Crystal record: TaNbC2 (Ama2)

TaNbC2 was derived from TaNbC2 (P-6m2; itself made from NbN by substitution) by rearranging the Nb and Ta atoms into a pattern of space group Ama2.

How was it computed?
PBEsol: plane-wave DFT (Quantum ESPRESSO), gave the structure
MACE-MPA-0: machine-learned potential, relaxed for itself

Computing times, on virtual CPUs of a shared server
Method | k-points | One run
PBEsol (Quantum ESPRESSO) | 5×6×6 | 3.4 min on 8 CPUs
r2SCAN (GPAW) | 5×6×6 | not given
MACE-MPA-0 | n/a | under 1 s on 1 CPU
One run is the wall time to compute the 16-atom cell from scratch, at fixed geometry with those k-points, plus any analysis of its bands, orbitals and charges, which differs between methods.

The density of states is a broadened average over interpolated bands, and can be 20% or more from the value at the Fermi level itself. The formation energy's elemental references include diamond-cubic C.

Where are the atoms?
data_TaNbC2
_symmetry_space_group_name_H-M 'Ama2'
_symmetry_Int_Tables_number 40
_cell_length_a 5.714
_cell_length_b 6.051
_cell_length_c 10.48
_cell_angle_alpha 90
_cell_angle_beta 90
_cell_angle_gamma 90
loop_
_atom_site_label
_atom_site_fract_x
_atom_site_fract_y
_atom_site_fract_z
C1 0.0007 0.2483 0.5833
C2 0 0 0.8327
C3 0 0 0.3339
Nb1 0.25 0.0008 0.1667
Nb2 0.75 0.2499 0.417
Ta1 0.25 0.2497 0.4164
Ta2 0.25 0.4993 0.1666

What does the calculation predict?
Formation energy (eV/atom): PBEsol gives −0.231, MACE-MPA-0 gives −0.228
Volume per atom (Å³): PBEsol gives 11.32, MACE-MPA-0 gives 11.73
Bulk modulus (GPa): MACE-MPA-0 gives 315
Density of states within 0.4 eV of E_F (states/eV per atom): PBEsol gives 0.74

It has no band gap in PBEsol, and the states at the Fermi level are mainly Nb d and Ta d.

What has been measured?
A sample of this composition has been made, with a cell that fits Fm-3m (Demirskyi et al., 2022).

What is known of its stability?
At 0 K, MACE-MPA-0 finds no imaginary vibration at the zone centre.